Orthorhombic Mg3TeSe2 from first principles

This crystal was modelled from MgTe (P63mc) by replacing 66.7% of the Te by Se in an ordered pattern.

How was it computed?
We optimised the atoms and lattice with plane-wave PBEsol in VASP, keeping the symmetry. We then ran the hybrid HSE06+D3(BJ) (VASP) on the result. For comparison we relaxed it with the machine-learned potential MACE-MPA-0.

Computing times, on virtual CPUs of a shared Intel Xeon server
Method | k-points | One run
PBEsol (VASP) | 4×4×4 | 1.8 min on 1 CPU
r2SCAN+D3(BJ) (VASP) | 4×4×4 | 3.6 min on 2 CPUs
HSE06+D3(BJ) (VASP) | 2×2×2 | 3.3 min on 1 CPU
MACE-MPA-0 | n/a | under 1 s on 1 CPU
One run is the wall time to compute the 12-atom cell from scratch, at fixed geometry with those k-points, plus any analysis of its bands, orbitals and charges, which differs between methods.

Spin-orbit coupling is left out of the properties listed below, though the crystal holds Te.

Where are the atoms?
The crystal is orthorhombic (Cmc21). Its primitive cell in extended XYZ format, in Å:
12
Lattice="0 6.9788 0 7.5076 0 0.009 -3.7616 0 -6.4972" pbc="T T T"
Mg 2.576 6.802 -0.124
Mg 2.352 0.039 -4.326
Mg -1.181 0.039 -2.04
Mg 4.926 3.312 -4.195
Mg 1.176 3.529 -2.288
Mg 1.389 3.529 -6.491
Te 2.527 2.612 -0.04
Te 4.975 6.101 -4.28
Se 2.449 2.617 -4.33
Se -1.226 2.617 -2.126
Se 1.221 6.106 -2.202
Se 1.291 6.106 -6.487

What does the calculation predict?
Property | Method and value
Band gap (eV) | PBEsol gives 2.37, HSE06+D3(BJ) gives 3.40
Formation energy (eV/atom) | PBEsol gives −1.082, MACE-MPA-0 gives −1.140
Volume per atom (Å³) | PBEsol gives 28.35, MACE-MPA-0 gives 29.27
Mean static permittivity | PBEsol gives 7.7
Bulk modulus (GPa) | PBEsol gives 44, MACE-MPA-0 gives 43

In PBEsol the gap is direct in this ordered cell; the valence edge is mainly Te p and Se p; the conduction edge is mainly Se s, Mg s and Te s.

What is known of its stability?
At 0 K, PBEsol finds no imaginary vibration at the zone centre. Its PBEsol energy of mixing from MgTe and MgSe in the P63mc structure is +6 meV/atom.